Relaxed structures: Cd4ZnS2Te3

One point defect at a time was put into Cd4ZnS2Te3: Cd vacancy (next to 1 S and 3 Te); S-on-Te antisite (next to 3 Cd and 1 Zn). The perfect cell has 30 atoms. Its lattice was held, and the atoms relaxed.

Cd4ZnS2Te3 (Cm), relaxed in PBE (Quantum ESPRESSO):
{"group": "Cm", "cell": {"a": 7.665, "b": 4.425, "c": 18.292, "beta": 98.03}, "sites": [["Cd", "2a", 0.1004, 0.5, 0.8013], ["Cd", "2a", 0.1931, 0, 0.5797], ["Cd", "2a", 0.2994, 0.5, 0.3979], ["Cd", "2a", 0.4057, 0, 0.2172], ["S", "2a", 0.3465, 0.5, 0.54], ["S", "2a", 0.453, 0, 0.3585], ["Te", "2a", 0.0512, 0, 0.1535], ["Te", "2a", 0.1528, 0.5, 0.9584], ["Te", "2a", 0.2458, 0, 0.7375], ["Zn", "2a", 0.002, 0, 0.006]]}

A neutral Cd vacancy (next to 1 S and 3 Te) in Cd4ZnS2Te3 (Cm), 30-atom cell, relaxed in PBE (Quantum ESPRESSO):
29
Lattice="6.6381 -3.8325 0 -6.6381 -3.8325 0 2.2127 -1.2775 -18.1132" pbc="T T T"
Te -2.201 -6.376 -17.419
Te 2.209 -6.403 -17.419
Te -0.021 -2.543 -17.425
Cd -2.204 -6.381 -14.573
Cd 2.212 -6.398 -14.573
Cd -0.012 -2.548 -14.58
Te 2.209 -3.83 -13.374
Te -2.212 -3.831 -13.347
Te 6.637 -3.834 -13.347
Cd -2.203 -3.83 -10.413
Cd 2.209 -3.831 -10.429
Cd 6.641 -3.842 -10.413
S -4.414 -5.111 -9.742
S 0.006 -5.119 -9.742
S 4.419 -5.106 -9.742
Cd 4.508 -5.158 -7.101
Cd 0.005 -5.018 -7.101
Cd 2.135 -1.328 -7.101
S -2.208 -6.389 -6.433
S 2.216 -6.391 -6.433
S 0.003 -2.557 -6.366
Cd 2.212 -6.387 -3.853
Cd 4.424 -2.554 -3.853
Te 6.639 -4.181 -2.884
Te -1.911 -3.659 -2.884
Te 1.906 -3.656 -2.888
Zn -2.207 -3.826 -0.251
Zn 2.195 -3.823 -0.251
Zn 6.635 -3.841 -0.251

A neutral S-on-Te antisite (next to 3 Cd and 1 Zn) in Cd4ZnS2Te3 (Cm), 30-atom cell, relaxed in PBE (Quantum ESPRESSO):
30
Lattice="6.6381 -3.8325 0 -6.6381 -3.8325 0 2.2127 -1.2775 -18.1132" pbc="T T T"
Te -2.18 -6.368 -17.437
Te 2.179 -6.368 -17.437
Te -0.001 -2.594 -17.437
Cd -2.187 -6.37 -14.57
Cd 2.191 -6.375 -14.569
Cd -0.002 -2.587 -14.57
Te 6.639 -3.853 -13.389
Te -2.229 -3.823 -13.376
Te 2.231 -3.823 -13.389
Cd -2.214 -3.832 -10.49
Cd 2.214 -3.832 -10.508
Cd 6.639 -3.834 -10.508
S 0.006 -5.114 -9.75
S 4.426 -5.103 -9.745
S 2.207 -1.281 -9.745
Cd 0.01 -5.116 -7.159
Cd 4.425 -5.097 -7.155
Cd 2.201 -1.283 -7.155
S -2.213 -6.356 -6.403
S 2.238 -6.402 -6.403
S -0.027 -2.571 -6.403
Cd 2.366 -6.476 -3.819
Cd -2.212 -6.209 -3.819
Cd -0.154 -2.645 -3.819
S -2.213 -3.832 -2.788
Te 2.213 -3.832 -2.807
Te 6.638 -3.833 -2.807
Zn -2.213 -3.832 -0.385
Zn 2.212 -3.832 -0.134
Zn 6.638 -3.832 -0.134
